Relaxed structures: UCoGe

Films of UCoGe with (010) faces were cut to different thicknesses. Each has the bulk's composition, and bare surfaces. Indices refer to the conventional cell of the ordered crystal (Pnma). The in-plane lattice was held at the bulk's, and all atoms relaxed.

UCoGe (Pnma), spin-polarized, relaxed in PBEsol:
{"group": "Pnma", "cell": {"a": 6.708, "b": 4.352, "c": 6.676}, "sites": [["Co", "4c", 0.2097, 0.75, 0.0485], ["Ge", "4c", 0.1846, 0.25, 0.8964], ["U", "4c", 0.0228, 0.25, 0.3065]]}

The (010) surface of UCoGe (Pnma), 4.3 Å film, spin-polarized, relaxed in PBEsol:
12
Lattice="6.6745 0 0 0 6.7088 0 0 0 15.1743" pbc="T T F"
Ge 6.032 1.247 6.054
Ge 3.979 4.601 6.054
U 2.254 0.171 6.987
Co 3.849 2.319 6.965
U 1.083 3.525 6.987
Co 6.163 5.674 6.965
Co 0.512 1.035 8.209
U 5.591 3.184 8.187
Co 2.826 4.389 8.209
U 4.421 6.538 8.187
Ge 2.695 2.108 9.12
Ge 0.642 5.462 9.12

The (010) surface of UCoGe (Pnma), 6.5 Å film, spin-polarized, relaxed in PBEsol:
18
Lattice="6.6745 0 0 0 6.7088 0 0 0 17.3485" pbc="T T F"
Ge 6.027 1.13 6.296
Ge 3.985 4.485 6.296
U 2.116 0.296 6.511
U 1.221 3.65 6.511
Co 3.656 1.772 6.678
Co 6.356 5.126 6.678
Co 0.148 1.515 8.674
Ge 2.472 2.29 8.674
U 5.273 3.199 8.674
Co 3.189 4.869 8.674
Ge 0.865 5.645 8.674
U 4.739 6.554 8.674
Co 3.656 1.772 10.67
Co 6.356 5.126 10.67
U 2.116 0.296 10.838
U 1.221 3.65 10.838
Ge 6.027 1.13 11.052
Ge 3.985 4.485 11.052

The (010) surface of UCoGe (Pnma), 8.7 Å film, spin-polarized, relaxed in PBEsol:
24
Lattice="6.6745 0 0 0 6.7088 0 0 0 19.5228" pbc="T T F"
Ge 6.033 1.146 6.257
Ge 3.978 4.5 6.257
U 2.107 0.22 6.591
U 1.23 3.575 6.591
Co 3.61 1.819 6.652
Co 6.402 5.173 6.652
U 5.356 3.166 8.517
U 4.656 6.52 8.517
Co 0.243 1.421 8.613
Co 3.094 4.775 8.613
Ge 2.565 2.164 8.757
Ge 0.772 5.518 8.757
Ge 5.902 1.191 10.766
Ge 4.11 4.545 10.766
Co 3.58 1.933 10.91
Co 6.432 5.288 10.91
U 2.019 0.189 11.006
U 1.319 3.543 11.006
Co 0.273 1.536 12.871
U 5.445 3.134 12.932
Co 3.065 4.89 12.871
U 4.567 6.488 12.932
Ge 2.696 2.208 13.266
Ge 0.641 5.563 13.266
